Ta8Te3 (R-3m)

This crystal was derived from Sb8Te3 (R-3m) by replacing Sb by Ta.

Method
VASP relaxed the cell in r2SCAN+rVV10, with PBE PAW potentials (Te, Ta_pv), a 450 eV cutoff, Gaussian smearing of 0.1 eV. A copy was also relaxed with rev-vdW-DF2 (Quantum ESPRESSO) and optPBE-vdW (VASP).

Computing times, on virtual CPUs of a shared Intel Xeon server
Method | k-points | One run
r2SCAN+rVV10 (VASP) | 8×8×8 | not given
rev-vdW-DF2 (Quantum ESPRESSO) | 8×8×8 | 3.1 min on 16 CPUs
optPBE-vdW (VASP) | 8×8×8 | not given
One run is the wall time to compute the 11-atom cell from scratch, at fixed geometry with those k-points, plus any analysis of its bands, orbitals and charges, which differs between methods.

The cell's proportions changed by 49% as it relaxed. A machine-learned potential finds that this structure, once disturbed, distorts and gains at least 280 meV per atom. optPBE-vdW is a nonlocal van der Waals functional whose exchange was fitted to molecular dimers. The density of states is a broadened average over interpolated bands, and can be 20% or more from the value at the Fermi level itself.

Structure
The crystal is trigonal (R-3m). Its primitive cell in POSCAR format:
Ta8Te3
1.0
-1.6224 2.8102 0
1.6224 2.8102 0
-1.6224 -0.9367 -23.7165
Ta Te
8 3
Direct
0.0921 0.8158 0.7237
0.9079 0.1842 0.2763
0.1816 0.6368 0.4553
0.8184 0.3632 0.5447
0.3638 0.2723 0.9085
0.6362 0.7277 0.0915
0.4549 0.0902 0.6353
0.5451 0.9098 0.3647
0 0 0
0.2717 0.4566 0.1849
0.7283 0.5434 0.8151

Properties
Formation energy (eV/atom): r2SCAN+rVV10 gives 0.343, rev-vdW-DF2 gives 0.350, optPBE-vdW gives 0.364
Volume per atom (Å³): r2SCAN+rVV10 gives 19.66, rev-vdW-DF2 gives 19.76, optPBE-vdW gives 20.28
Density of states within 0.4 eV of E_F (states/eV per atom): r2SCAN+rVV10 gives 0.91, rev-vdW-DF2 gives 1.00, optPBE-vdW gives 1.01

It has no band gap in r2SCAN+rVV10, and the states at the Fermi level are mainly Ta d.

Stability
In r2SCAN+rVV10 it is unstable against its elements.